Relaxed structures: BeAg2SiS4

In BeAg2SiS4, one Si atom in 5 was replaced by Ga, Sn or Sb. All runs used one cell of 40 atoms, in which the atoms and the lattice relaxed.

BeAg2SiS4 (I-4), relaxed in r2SCAN+D3(BJ):
{"group": "I-4", "cell": {"a": 5.601, "c": 9.57}, "sites": [["Ag", "2a", 0, 0, 0], ["Ag", "2c", 0, 0.5, 0.25], ["Be", "2b", 0, 0, 0.5], ["S", "8g", 0.1865, 0.7506, 0.6229], ["Si", "2d", 0, 0.5, 0.75]]}

BeAg2SiS4 (I-4), relaxed in HISS:
{"group": "I-4", "cell": {"a": 5.628, "c": 9.633}, "sites": [["Ag", "2a", 0, 0, 0], ["Ag", "2c", 0, 0.5, 0.25], ["Be", "2b", 0, 0, 0.5], ["S", "8g", 0.1829, 0.7492, 0.6235], ["Si", "2d", 0, 0.5, 0.75]]}

Ga substituting for Si in BeAg2SiS4 (I-4), 1 in 5, relaxed in r2SCAN:
{"group": "I-4", "cell": {"a": 12.575, "c": 9.729}, "sites": [["Ag", "2b", 0, 0, 0.5], ["Ag", "2c", 0, 0.5, 0.25], ["Ag", "8g", 0.0976, 0.2031, 0.7514], ["Ag", "8g", 0.1006, 0.6991, 0.0082], ["Be", "2a", 0, 0, 0], ["Be", "8g", 0.0958, 0.7038, 0.4966], ["Ga", "2d", 0, 0.5, 0.75], ["S", "8g", 0.0278, 0.3562, 0.6132], ["S", "8g", 0.038, 0.8284, 0.3694], ["S", "8g", 0.0625, 0.8735, 0.8809], ["S", "8g", 0.0782, 0.3372, 0.1241], ["S", "8g", 0.2211, 0.7624, 0.624], ["Si", "8g", 0.1011, 0.1985, 0.2479]]}

Ga substituting for Si in BeAg2SiS4 (I-4), 1 in 5, relaxed in PBEsol:
{"group": "I-4", "cell": {"a": 12.342, "c": 9.806}, "sites": [["Ag", "2b", 0, 0, 0.5], ["Ag", "2c", 0, 0.5, 0.25], ["Ag", "8g", 0.0971, 0.202, 0.7507], ["Ag", "8g", 0.101, 0.7002, 0.0092], ["Be", "2a", 0, 0, 0], ["Be", "8g", 0.0959, 0.7034, 0.497], ["Ga", "2d", 0, 0.5, 0.75], ["S", "8g", 0.0304, 0.3547, 0.6128], ["S", "8g", 0.0393, 0.83, 0.3712], ["S", "8g", 0.0605, 0.8715, 0.8813], ["S", "8g", 0.076, 0.3393, 0.1234], ["S", "8g", 0.223, 0.7594, 0.6243], ["Si", "8g", 0.1014, 0.1988, 0.2481]]}

Ga substituting for Si in BeAg2SiS4 (I-4), 1 in 5, relaxed in r2SCAN+D3(BJ):
{"group": "I-4", "cell": {"a": 12.515, "c": 9.647}, "sites": [["Ag", "2b", 0, 0, 0.5], ["Ag", "2c", 0, 0.5, 0.25], ["Ag", "8g", 0.0977, 0.2033, 0.7523], ["Ag", "8g", 0.1003, 0.6992, 0.0086], ["Be", "2a", 0, 0, 0], ["Be", "8g", 0.0958, 0.704, 0.4964], ["Ga", "2d", 0, 0.5, 0.75], ["S", "8g", 0.028, 0.3559, 0.613], ["S", "8g", 0.0384, 0.8287, 0.3694], ["S", "8g", 0.0622, 0.8733, 0.8814], ["S", "8g", 0.0782, 0.3376, 0.1241], ["S", "8g", 0.2212, 0.7622, 0.6235], ["Si", "8g", 0.1011, 0.1984, 0.248]]}

Sn substituting for Si in BeAg2SiS4 (I-4), 1 in 5, relaxed in r2SCAN:
{"group": "I-4", "cell": {"a": 12.627, "c": 9.791}, "sites": [["Ag", "2b", 0, 0, 0.5], ["Ag", "2d", 0, 0.5, 0.75], ["Ag", "8g", 0.098, 0.2047, 0.2651], ["Ag", "8g", 0.0991, 0.6996, 0.0072], ["Be", "2c", 0, 0.5, 0.25], ["Be", "8g", 0.0973, 0.2062, 0.7431], ["S", "8g", 0.0322, 0.8494, 0.8555], ["S", "8g", 0.0369, 0.3292, 0.6188], ["S", "8g", 0.0631, 0.3745, 0.1312], ["S", "8g", 0.08, 0.8374, 0.3765], ["S", "8g", 0.2194, 0.2623, 0.874], ["Si", "8g", 0.102, 0.6979, 0.4982], ["Sn", "2a", 0, 0, 0]]}

Sn substituting for Si in BeAg2SiS4 (I-4), 1 in 5, relaxed in PBEsol:
{"group": "I-4", "cell": {"a": 12.382, "c": 9.878}, "sites": [["Ag", "2b", 0, 0, 0.5], ["Ag", "2c", 0, 0.5, 0.25], ["Ag", "8g", 0.0983, 0.1986, 0.7554], ["Ag", "8g", 0.0985, 0.7049, 0.0149], ["Be", "2a", 0, 0, 0], ["Be", "8g", 0.0976, 0.7056, 0.4935], ["S", "8g", 0.0347, 0.3474, 0.6047], ["S", "8g", 0.0382, 0.8309, 0.3705], ["S", "8g", 0.0612, 0.8725, 0.8818], ["S", "8g", 0.0775, 0.3394, 0.1257], ["S", "8g", 0.2215, 0.7592, 0.6245], ["Si", "8g", 0.1023, 0.1982, 0.2483], ["Sn", "2d", 0, 0.5, 0.75]]}

Sn substituting for Si in BeAg2SiS4 (I-4), 1 in 5, relaxed in r2SCAN+D3(BJ):
{"group": "I-4", "cell": {"a": 12.563, "c": 9.709}, "sites": [["Ag", "2b", 0, 0, 0.5], ["Ag", "2c", 0, 0.5, 0.25], ["Ag", "8g", 0.0979, 0.7048, 0.0157], ["Ag", "8g", 0.099, 0.1998, 0.7579], ["Be", "2a", 0, 0, 0], ["Be", "8g", 0.0972, 0.7063, 0.4929], ["S", "8g", 0.0327, 0.3491, 0.6051], ["S", "8g", 0.0374, 0.8296, 0.3687], ["S", "8g", 0.0628, 0.8743, 0.8817], ["S", "8g", 0.08, 0.3378, 0.1264], ["S", "8g", 0.2193, 0.762, 0.6236], ["Si", "8g", 0.102, 0.1979, 0.2481], ["Sn", "2d", 0, 0.5, 0.75]]}

Sn substituting for Si in BeAg2SiS4 (I-4), 1 in 5, relaxed in HISS:
{"group": "I-4", "cell": {"a": 12.627, "c": 9.765}, "sites": [["Ag", "2b", 0, 0, 0.5], ["Ag", "2d", 0, 0.5, 0.75], ["Ag", "8g", 0.0985, 0.2042, 0.263], ["Ag", "8g", 0.0992, 0.6995, 0.0058], ["Be", "2c", 0, 0.5, 0.25], ["Be", "8g", 0.0978, 0.206, 0.7433], ["S", "8g", 0.0302, 0.851, 0.8569], ["S", "8g", 0.0359, 0.3279, 0.619], ["S", "8g", 0.0639, 0.3756, 0.1305], ["S", "8g", 0.0806, 0.8363, 0.3764], ["S", "8g", 0.219, 0.2634, 0.8744], ["Si", "8g", 0.1018, 0.6981, 0.4982], ["Sn", "2a", 0, 0, 0]]}

Sb substituting for Si in BeAg2SiS4 (I-4), 1 in 5, spin-polarized, relaxed in r2SCAN:
{"group": "I-4", "cell": {"a": 12.621, "c": 9.858}, "sites": [["Ag", "2b", 0, 0, 0.5], ["Ag", "2c", 0, 0.5, 0.25], ["Ag", "8g", 0.0973, 0.7042, 0.0174], ["Ag", "8g", 0.0979, 0.2018, 0.7599], ["Be", "2a", 0, 0, 0], ["Be", "8g", 0.097, 0.7093, 0.4895], ["S", "8g", 0.034, 0.3442, 0.5987], ["S", "8g", 0.0376, 0.8318, 0.3646], ["S", "8g", 0.0632, 0.8737, 0.8831], ["S", "8g", 0.0816, 0.3374, 0.1277], ["S", "8g", 0.2181, 0.7625, 0.6239], ["Sb", "2d", 0, 0.5, 0.75], ["Si", "8g", 0.1025, 0.1971, 0.2475]]}

Sb substituting for Si in BeAg2SiS4 (I-4), 1 in 5, spin-polarized, relaxed in PBEsol:
{"group": "I-4", "cell": {"a": 12.374, "c": 9.943}, "sites": [["Ag", "2b", 0, 0, 0.5], ["Ag", "2c", 0, 0.5, 0.25], ["Ag", "8g", 0.0969, 0.2013, 0.758], ["Ag", "8g", 0.0977, 0.7041, 0.0169], ["Be", "2a", 0, 0, 0], ["Be", "8g", 0.0975, 0.7087, 0.4898], ["S", "8g", 0.036, 0.3422, 0.598], ["S", "8g", 0.039, 0.8335, 0.3664], ["S", "8g", 0.0615, 0.8717, 0.8835], ["S", "8g", 0.079, 0.3395, 0.127], ["S", "8g", 0.2204, 0.7593, 0.6241], ["Sb", "2d", 0, 0.5, 0.75], ["Si", "8g", 0.1028, 0.1974, 0.2478]]}

Sb substituting for Si in BeAg2SiS4 (I-4), 1 in 5, spin-polarized, relaxed in r2SCAN+D3(BJ):
{"group": "I-4", "cell": {"a": 12.556, "c": 9.778}, "sites": [["Ag", "2b", 0, 0, 0.5], ["Ag", "2c", 0, 0.5, 0.25], ["Ag", "8g", 0.097, 0.7042, 0.018], ["Ag", "8g", 0.0979, 0.2023, 0.761], ["Be", "2a", 0, 0, 0], ["Be", "8g", 0.0969, 0.7095, 0.4892], ["S", "8g", 0.0343, 0.3438, 0.5983], ["S", "8g", 0.0382, 0.8322, 0.3643], ["S", "8g", 0.063, 0.8735, 0.8836], ["S", "8g", 0.0816, 0.3379, 0.1277], ["S", "8g", 0.218, 0.7623, 0.6233], ["Sb", "2d", 0, 0.5, 0.75], ["Si", "8g", 0.1025, 0.197, 0.2475]]}

Sb substituting for Si in BeAg2SiS4 (I-4), 1 in 5, spin-polarized, relaxed in HISS:
{"group": "I-4", "cell": {"a": 12.627, "c": 9.829}, "sites": [["Ag", "2b", 0, 0, 0.5], ["Ag", "2c", 0, 0.5, 0.25], ["Ag", "8g", 0.0976, 0.704, 0.0155], ["Ag", "8g", 0.0984, 0.2011, 0.7588], ["Be", "2a", 0, 0, 0], ["Be", "8g", 0.0976, 0.7091, 0.4898], ["S", "8g", 0.0319, 0.3458, 0.6005], ["S", "8g", 0.0366, 0.8303, 0.365], ["S", "8g", 0.0641, 0.8749, 0.8822], ["S", "8g", 0.0821, 0.3363, 0.1276], ["S", "8g", 0.2178, 0.7637, 0.6242], ["Sb", "2d", 0, 0.5, 0.75], ["Si", "8g", 0.1023, 0.1973, 0.2476]]}
